Relaxed structures: NiCu11Sn4

One point defect at a time was put into NiCu11Sn4: Sn-on-Cu antisite (site 1 of 6); Sn-on-Cu antisite (site 2 of 6); C interstitial. The perfect cell has 32 atoms. Its lattice was held, and the atoms relaxed.

NiCu11Sn4 (Pmm2), relaxed in r2SCAN:
{"group": "Pmm2", "cell": {"a": 4.276, "b": 10.805, "c": 4.806}, "sites": [["Cu", "1b", 0, 0.5, 0.6971], ["Cu", "2g", 0, 0.1229, 0.1555], ["Cu", "2g", 0, 0.3732, 0.1521], ["Cu", "2h", 0.5, 0.1207, 0.8565], ["Cu", "2h", 0.5, 0.2508, 0.2988], ["Cu", "2h", 0.5, 0.3754, 0.8404], ["Ni", "1a", 0, 0, 0.6822], ["Sn", "1c", 0.5, 0, 0.3592], ["Sn", "1d", 0.5, 0.5, 0.3401], ["Sn", "2g", 0, 0.2442, 0.6574]]}

NiCu11Sn4 (Pmm2), relaxed in PBEsol:
{"group": "Pmm2", "cell": {"a": 4.246, "b": 10.743, "c": 4.8}, "sites": [["Cu", "1b", 0, 0.5, 0.6988], ["Cu", "2g", 0, 0.1231, 0.1549], ["Cu", "2g", 0, 0.3731, 0.1517], ["Cu", "2h", 0.5, 0.1209, 0.8564], ["Cu", "2h", 0.5, 0.2507, 0.2974], ["Cu", "2h", 0.5, 0.3755, 0.8411], ["Ni", "1a", 0, 0, 0.6852], ["Sn", "1c", 0.5, 0, 0.3602], ["Sn", "1d", 0.5, 0.5, 0.3423], ["Sn", "2g", 0, 0.2445, 0.6552]]}

A neutral Sn-on-Cu antisite (site 1 of 6) in NiCu11Sn4 (Pmm2), 32-atom cell, relaxed in r2SCAN:
32
Lattice="-4.2761 0 -4.8056 4.2761 0 -4.8056 0 -10.8049 0" pbc="T T T"
Cu 0.014 -9.46 -8.878
Cu -0.007 -6.808 -8.934
Cu -0.051 -4.166 -8.922
Cu -0.057 -1.236 -8.802
Sn 0.037 -8.174 -6.472
Cu 0.019 -5.418 -6.338
Sn -0.172 -2.605 -6.323
Ni 0.004 0.001 -6.321
Cu -2.138 -6.805 -5.642
Cu -2.138 -4.309 -5.614
Cu 2.138 -4.028 -5.646
Cu -2.138 -9.362 -5.548
Cu 2.138 -6.771 -5.543
Cu 2.138 -1.327 -5.498
Cu 2.138 -9.493 -5.39
Cu -2.138 -0.963 -5.364
Cu -0.014 -9.46 -4.073
Cu 0.007 -6.808 -4.129
Cu 0.051 -4.166 -4.117
Cu 0.057 -1.236 -3.997
Sn -2.138 -2.73 -3.451
Cu -2.138 -8.093 -3.43
Cu 2.138 -2.75 -3.429
Cu 2.138 -8.095 -3.315
Sn 2.138 -5.449 -3.214
Sn 2.138 -10.776 -3.05
Sn -2.138 -5.578 -3.149
Sn -2.138 -10.62 -2.955
Sn -0.037 -8.174 -1.667
Cu -0.019 -5.418 -1.533
Sn 0.172 -2.605 -1.517
Ni -0.004 0.001 -1.516

A neutral Sn-on-Cu antisite (site 1 of 6) in NiCu11Sn4 (Pmm2), 32-atom cell, relaxed in PBEsol:
32
Lattice="-4.2462 0 -4.7996 4.2462 0 -4.7996 0 -10.7434 0" pbc="T T T"
Cu 0.014 -9.403 -8.876
Cu -0.006 -6.768 -8.926
Cu -0.051 -4.137 -8.897
Cu -0.058 -1.231 -8.797
Sn 0.043 -8.121 -6.477
Cu 0.021 -5.381 -6.316
Sn -0.183 -2.598 -6.321
Ni 0.007 0.001 -6.307
Cu -2.123 -9.308 -5.557
Cu -2.123 -6.77 -5.637
Cu -2.123 -4.294 -5.581
Cu 2.123 -4.003 -5.635
Cu 2.123 -6.725 -5.525
Cu 2.123 -1.329 -5.506
Cu 2.123 -9.444 -5.387
Cu -2.123 -0.962 -5.361
Cu -0.014 -9.403 -4.076
Cu 0.006 -6.768 -4.126
Cu 0.051 -4.137 -4.097
Cu 0.058 -1.231 -3.997
Cu -2.123 -8.049 -3.446
Sn -2.123 -2.71 -3.443
Cu 2.123 -2.729 -3.437
Cu 2.123 -8.051 -3.319
Sn 2.123 -5.416 -3.191
Sn -2.123 -5.549 -3.127
Sn 2.123 -10.717 -3.047
Sn -2.123 -10.561 -2.954
Sn -0.043 -8.121 -1.677
Cu -0.021 -5.381 -1.516
Sn 0.183 -2.598 -1.521
Ni -0.007 0.001 -1.507

A neutral Sn-on-Cu antisite (site 2 of 6) in NiCu11Sn4 (Pmm2), 32-atom cell, relaxed in r2SCAN:
32
Lattice="-4.2761 0 -4.8056 4.2761 0 -4.8056 0 -10.8049 0" pbc="T T T"
Sn 0 -9.492 -8.859
Cu 0 -6.721 -8.896
Cu 0 -4.046 -8.893
Cu 0 -1.429 -8.808
Ni 0 -10.782 -6.44
Sn 0 -2.648 -6.444
Sn 0 -8.067 -6.269
Cu 0 -5.367 -6.312
Cu -2.177 -6.711 -5.595
Cu 2.177 -6.711 -5.595
Cu -2.14 -4.05 -5.584
Cu 2.14 -4.05 -5.584
Cu -2.083 -9.482 -5.549
Cu 2.083 -9.482 -5.549
Cu -2.133 -1.318 -5.419
Cu 2.133 -1.318 -5.419
Cu 0 -9.59 -4.076
Cu 0 -6.609 -4.096
Cu 0 -4.022 -4.082
Cu 0 -1.421 -4.106
Cu -2.104 -8.073 -3.409
Cu 2.104 -8.073 -3.409
Cu -2.137 -2.765 -3.35
Cu 2.137 -2.765 -3.35
Sn -2.15 -5.392 -3.181
Sn 2.15 -5.392 -3.181
Sn -1.996 -0.132 -2.982
Sn 1.996 -0.132 -2.982
Sn 0 -8.067 -1.834
Sn 0 -2.628 -1.62
Cu 0 -5.365 -1.489
Ni 0 -10.781 -1.416

A neutral Sn-on-Cu antisite (site 2 of 6) in NiCu11Sn4 (Pmm2), 32-atom cell, relaxed in PBEsol:
32
Lattice="-4.2462 0 -4.7996 4.2462 0 -4.7996 0 -10.7434 0" pbc="T T T"
Sn 0 -9.441 -8.855
Cu 0 -6.681 -8.871
Cu 0 -4.026 -8.877
Cu 0 -1.424 -8.799
Ni 0 -10.722 -6.422
Sn 0 -2.634 -6.444
Sn 0 -8.008 -6.285
Cu 0 -5.332 -6.29
Cu -2.069 -9.416 -5.558
Cu 2.069 -9.416 -5.558
Cu -2.165 -6.672 -5.574
Cu 2.165 -6.672 -5.574
Cu -2.125 -4.028 -5.57
Cu 2.125 -4.028 -5.57
Cu -2.121 -1.306 -5.416
Cu 2.121 -1.306 -5.416
Cu 0 -9.521 -4.084
Cu 0 -6.586 -4.091
Cu 0 -4.001 -4.077
Cu 0 -1.414 -4.109
Cu -2.09 -8.034 -3.409
Cu 2.09 -8.034 -3.409
Cu -2.121 -2.748 -3.354
Cu 2.121 -2.748 -3.354
Sn -2.131 -5.363 -3.159
Sn 2.131 -5.363 -3.159
Sn -1.978 -0.128 -2.98
Sn 1.978 -0.128 -2.98
Sn 0 -8.024 -1.836
Sn 0 -2.622 -1.628
Cu 0 -5.338 -1.47
Ni 0 -10.732 -1.407

A neutral C interstitial in NiCu11Sn4 (Pmm2), 32-atom cell, relaxed in r2SCAN:
33
Lattice="-4.2761 0 -4.8056 4.2761 0 -4.8056 0 -10.8049 0" pbc="T T T"
Cu -0.038 -6.763 -8.957
Cu -0.038 -4.042 -8.957
Cu -0.029 -9.474 -8.893
Cu -0.029 -1.331 -8.893
Sn -0.054 -8.076 -6.555
Sn -0.054 -2.729 -6.555
Ni 0.064 0 -6.4
Cu -0.045 -5.402 -6.298
Cu -2.194 -9.407 -5.551
Cu 2.148 -9.397 -5.601
Cu -2.178 -6.72 -5.586
Cu 2.09 -6.738 -5.612
Cu -2.178 -4.085 -5.586
Cu 2.09 -4.067 -5.612
Cu -2.194 -1.398 -5.551
Cu 2.148 -1.407 -5.601
C 0.99 0 -4.825
Cu -0.067 -9.314 -4.106
Cu -0.039 -6.741 -4.11
Cu -0.039 -4.064 -4.11
Cu -0.067 -1.491 -4.106
Cu -2.177 -8.091 -3.377
Cu 2.102 -8.066 -3.396
Cu -2.177 -2.714 -3.377
Cu 2.102 -2.739 -3.396
Sn -2.188 -5.402 -3.205
Sn 2.114 -5.402 -3.217
Sn -2.135 0 -3.226
Sn 2.192 0 -2.979
Sn -0.025 -8.126 -1.685
Sn -0.025 -2.679 -1.685
Ni -0.027 0 -1.574
Cu -0.042 -5.402 -1.518

A neutral C interstitial in NiCu11Sn4 (Pmm2), 32-atom cell, relaxed in PBEsol:
33
Lattice="-4.2462 0 -4.7996 4.2462 0 -4.7996 0 -10.7434 0" pbc="T T T"
Cu -0.032 -9.421 -8.882
Cu -0.038 -6.727 -8.947
Cu -0.038 -4.016 -8.947
Cu -0.032 -1.323 -8.882
Sn -0.057 -8.03 -6.555
Sn -0.057 -2.713 -6.555
Ni 0.047 0 -6.391
Cu -0.045 -5.372 -6.28
Cu 2.131 -9.343 -5.601
Cu -2.16 -6.683 -5.572
Cu 2.077 -6.698 -5.606
Cu -2.16 -4.06 -5.572
Cu 2.077 -4.046 -5.606
Cu 2.131 -1.401 -5.601
Cu -2.177 -9.359 -5.538
Cu -2.177 -1.385 -5.538
C 0.986 0 -4.827
Cu -0.062 -9.261 -4.107
Cu -0.038 -6.7 -4.104
Cu -0.038 -4.043 -4.104
Cu -0.062 -1.483 -4.107
Cu -2.16 -8.046 -3.374
Cu 2.087 -8.022 -3.408
Cu -2.16 -2.698 -3.374
Cu 2.087 -2.722 -3.408
Sn -2.174 -5.372 -3.191
Sn 2.102 -5.372 -3.2
Sn -2.116 0 -3.214
Sn 2.165 0 -2.97
Sn -0.019 -8.078 -1.691
Sn -0.019 -2.666 -1.691
Ni -0.03 0 -1.552
Cu -0.039 -5.372 -1.509
